Relaxed structures: Au6Cu3Ga2

One point defect at a time was put into Au6Cu3Ga2: Au-on-Ga antisite; Au vacancy (next to 6 Au, 4 Cu and 2 Ga). The perfect cell has 33 atoms. Its lattice was held, and the atoms relaxed.

Au6Cu3Ga2 (P-1), relaxed in r2SCAN:
{"group": "P-1", "cell": {"a": 4.923, "b": 6.157, "c": 6.518, "alpha": 107.53, "beta": 108.6, "gamma": 97.6}, "sites": [["Au", "2i", 0.1615, 0.6068, 0.7469], ["Au", "2i", 0.3776, 0.2594, 0.434], ["Au", "2i", 0.3875, 0.0902, 0.8083], ["Cu", "1a", 0, 0, 0], ["Cu", "2i", 0.284, 0.4515, 0.1005], ["Ga", "2i", 0.1244, 0.8076, 0.3103]]}

A neutral Au-on-Ga antisite in Au6Cu3Ga2 (P-1), 33-atom cell, relaxed in r2SCAN:
33
Lattice="4.1351 6.0843 -0.0763 2.7321 -3.8337 -5.8359 -7.896 2.3176 -5.5466" pbc="T T T"
Au -1.753 0.27 -10.051
Ga -0.866 2.645 -9.589
Au -4.297 -0.886 -8.878
Au 1.363 1.78 -8.33
Au -3.722 1.735 -8.06
Ga -3.174 4.176 -7.429
Au -1.385 0.384 -7.269
Ga 1.643 4.162 -7.334
Au -2.164 6.553 -7.329
Au 3.998 3.155 -7.127
Au -0.822 3.208 -6.953
Au -5.706 3.399 -6.684
Cu 1.05 -0.117 -6.344
Cu -3.872 -0.158 -6.206
Cu -4.551 5.922 -6.19
Cu 1.979 2.209 -5.712
Cu -2.935 2.319 -5.574
Cu -3.631 8.23 -5.586
Cu 3.665 -1.272 -5.153
Cu -1.258 -1.244 -5.126
Cu -2.061 4.858 -5.149
Au 4.622 1.204 -4.764
Au -0.484 1.371 -4.76
Au 1.193 -2.199 -4.627
Au -5.281 1.366 -4.642
Au 0.414 4.059 -4.391
Au 1.911 0.342 -3.862
Ga -2.925 0.428 -3.852
Au 2.835 2.964 -3.301
Au -2.068 2.981 -3.094
Au -0.741 -0.48 -2.51
Ga -0.312 1.835 -1.452
Au 0.844 4.128 -1.484

A neutral Au-on-Ga antisite in Au6Cu3Ga2 (P-1), 33-atom cell, relaxed in PBEsol:
33
Lattice="4.1105 6.0407 -0.0133 2.6593 -3.8278 -5.7996 -7.8463 2.2418 -5.5398" pbc="T T T"
Au -1.902 0.235 -9.937
Ga -0.977 2.607 -9.51
Au -4.346 -0.945 -8.85
Au 1.155 1.648 -8.215
Au -3.678 1.645 -8.053
Ga -3.104 4.13 -7.469
Ga 1.765 4.086 -7.463
Au -1.345 0.402 -7.184
Au -2.1 6.496 -7.109
Au 4.123 3.149 -6.877
Au -0.771 3.217 -6.79
Au -5.564 3.243 -6.59
Cu 1.065 -0.301 -6.268
Cu -3.774 -0.25 -6.178
Cu -4.521 5.821 -6.138
Cu 1.893 2.191 -5.695
Cu -2.964 2.265 -5.577
Cu -3.721 8.258 -5.553
Cu 3.452 -1.332 -5.229
Cu 2.752 4.73 -5.15
Cu -2.14 4.767 -5.067
Au 4.482 1.167 -4.727
Au -0.507 1.296 -4.699
Au -5.232 1.272 -4.551
Au 1.057 -2.209 -4.352
Au 0.31 3.986 -4.261
Ga -2.917 0.341 -3.771
Au 1.886 0.313 -3.804
Au 2.69 2.885 -3.21
Au -2.181 2.872 -3.099
Au -0.721 -0.563 -2.523
Ga -0.067 1.862 -1.844
Au 0.831 4.232 -1.442

A neutral Au vacancy (next to 6 Au, 4 Cu and 2 Ga) in Au6Cu3Ga2 (P-1), 33-atom cell, relaxed in r2SCAN:
32
Lattice="4.1351 6.0843 -0.0763 2.7321 -3.8337 -5.8359 -7.896 2.3176 -5.5466" pbc="T T T"
Cu -0.965 4.551 -11.336
Au -1.939 0.193 -10.002
Ga -1.056 2.642 -9.577
Au -4.322 -0.869 -8.779
Au 1.072 1.712 -8.198
Au -3.52 1.922 -8.183
Ga -2.447 5.509 -7.456
Au -1.371 0.255 -7.159
Ga 1.531 4.059 -7.172
Au 4.083 3.201 -7.114
Au -1.176 3.182 -6.933
Au -5.654 3.146 -6.783
Cu 1.164 -0.279 -6.339
Cu -3.945 -0.026 -6.297
Cu -4.547 5.802 -6.164
Cu 2.065 2.093 -5.689
Cu -3.222 2.316 -5.582
Cu 3.584 -1.298 -5.366
Cu -2.252 4.811 -5.078
Cu 2.87 4.757 -5.067
Au 4.546 1.234 -5.013
Au -0.307 1.221 -4.651
Au -1.327 7.306 -4.699
Au 0.336 4.023 -4.58
Au 1.205 -2.113 -4.415
Ga 2.101 0.304 -3.862
Ga -2.974 0.365 -3.845
Au 2.926 2.804 -3.213
Au -2.128 2.889 -3.215
Au -0.37 -0.679 -2.378
Ga -0.18 1.822 -1.758
Au 0.854 4.205 -1.755

A neutral Au vacancy (next to 6 Au, 4 Cu and 2 Ga) in Au6Cu3Ga2 (P-1), 33-atom cell, relaxed in PBEsol:
32
Lattice="4.1105 6.0407 -0.0133 2.6593 -3.8278 -5.7996 -7.8463 2.2418 -5.5398" pbc="T T T"
Cu -1.069 4.469 -11.263
Au -1.983 0.08 -9.932
Ga -1.128 2.547 -9.475
Au -4.351 -0.929 -8.782
Au 1.052 1.643 -8.169
Au -3.499 1.841 -8.122
Ga -2.378 5.574 -7.3
Ga 1.558 3.994 -7.193
Au -1.365 0.251 -7.125
Au -1.128 3.139 -6.855
Au 4.105 3.163 -6.925
Au -5.585 3.066 -6.725
Cu 1.14 -0.321 -6.295
Cu -3.919 -0.127 -6.282
Cu -4.549 5.676 -6.111
Cu 1.986 2.05 -5.655
Cu -3.159 2.196 -5.539
Cu 3.501 -1.322 -5.321
Cu -2.265 4.704 -5.013
Cu 2.778 4.678 -5.016
Au 4.441 1.197 -4.902
Au -1.361 7.193 -4.68
Au -0.369 1.17 -4.631
Au 0.282 3.928 -4.483
Au 1.113 -2.114 -4.336
Ga -3.012 0.29 -3.771
Ga 2.038 0.264 -3.8
Au -2.154 2.814 -3.161
Au 2.812 2.755 -3.171
Au 3.629 5.354 -2.397
Ga -0.092 1.83 -1.832
Au 0.873 4.225 -1.689
